Relaxed structures: BaP3

In BaP3, every Ba atom was replaced by Ca or Sr. Each began in the structure of BaP3, and the atoms and the lattice relaxed within its symmetry.

BaP3 (C2/m), relaxed in AM05 (SIESTA):
{"group": "C2/m", "cell": {"a": 11.62, "b": 7.658, "c": 4.753, "beta": 112.88}, "sites": [["Ba", "4i", 0.1738, 0, 0.3152], ["P", "4i", 0.0942, 0.5, 0.9867], ["P", "8j", 0.0854, 0.2647, 0.712]]}

CaP3 (C2/m), relaxed in HSE06 (our DFT code):
{"group": "C2/m", "cell": {"a": 11.044, "b": 7.355, "c": 4.337, "beta": 112.05}, "sites": [["Ca", "4i", 0.182, 0, 0.0496], ["P", "4i", 0.1001, 0.5, 0.1925], ["P", "8j", 0.0938, 0.2553, 0.4672]]}

CaP3 (C2/m), relaxed in PBEsol (our DFT code):
{"group": "C2/m", "cell": {"a": 10.892, "b": 7.306, "c": 4.287, "beta": 112.7}, "sites": [["Ca", "4i", 0.1788, 0, 0.0449], ["P", "4i", 0.1041, 0.5, 0.1916], ["P", "8j", 0.0958, 0.253, 0.4692]]}

CaP3 (C2/m), relaxed in r2SCAN (our DFT code):
{"group": "C2/m", "cell": {"a": 11.106, "b": 7.364, "c": 4.341, "beta": 112.31}, "sites": [["Ca", "4i", 0.1825, 0, 0.0495], ["P", "4i", 0.1005, 0.5, 0.1959], ["P", "8j", 0.0934, 0.2541, 0.4671]]}

CaP3 (C2/m), relaxed in AM05 (SIESTA):
{"group": "C2/m", "cell": {"a": 10.924, "b": 7.327, "c": 4.314, "beta": 112.62}, "sites": [["Ca", "4i", 0.1793, 0, 0.0467], ["P", "4i", 0.1043, 0.5, 0.1908], ["P", "8j", 0.0961, 0.2525, 0.4691]]}

SrP3 (C2/m), relaxed in AM05 (SIESTA):
{"group": "C2/m", "cell": {"a": 11.274, "b": 7.5, "c": 4.545, "beta": 113.39}, "sites": [["P", "4i", 0.0996, 0.5, 0.0015], ["P", "8j", 0.0909, 0.259, 0.7181], ["Sr", "4i", 0.1764, 0, 0.3153]]}

CaP3 (C2/m), held on the lattice of BaP3, relaxed in HSE06 (our DFT code):
{"group": "C2/m", "cell": {"a": 11.722, "b": 7.693, "c": 4.759, "beta": 112.5}, "sites": [["Ca", "4i", 0.1931, 0, 0.3137], ["P", "4i", 0.0928, 0.5, 0.9777], ["P", "8j", 0.0869, 0.2642, 0.7088]]}

CaP3 (C2/m), held on the lattice of BaP3, relaxed in PBEsol (our DFT code):
{"group": "C2/m", "cell": {"a": 11.507, "b": 7.61, "c": 4.717, "beta": 112.78}, "sites": [["Ca", "4i", 0.1877, 0, 0.3202], ["P", "4i", 0.097, 0.5, 0.9855], ["P", "8j", 0.089, 0.2598, 0.7128]]}

CaP3 (C2/m), held on the lattice of BaP3, relaxed in r2SCAN (our DFT code):
{"group": "C2/m", "cell": {"a": 11.756, "b": 7.703, "c": 4.785, "beta": 112.42}, "sites": [["Ca", "4i", 0.1925, 0, 0.3117], ["P", "4i", 0.0934, 0.5, 0.975], ["P", "8j", 0.0868, 0.2629, 0.7086]]}

CaP3 (C2/m), held on the lattice of BaP3, relaxed in AM05 (SIESTA):
{"group": "C2/m", "cell": {"a": 11.622, "b": 7.657, "c": 4.752, "beta": 112.88}, "sites": [["Ca", "4i", 0.1905, 0, 0.3136], ["P", "4i", 0.0966, 0.5, 0.9853], ["P", "8j", 0.0889, 0.2597, 0.713]]}
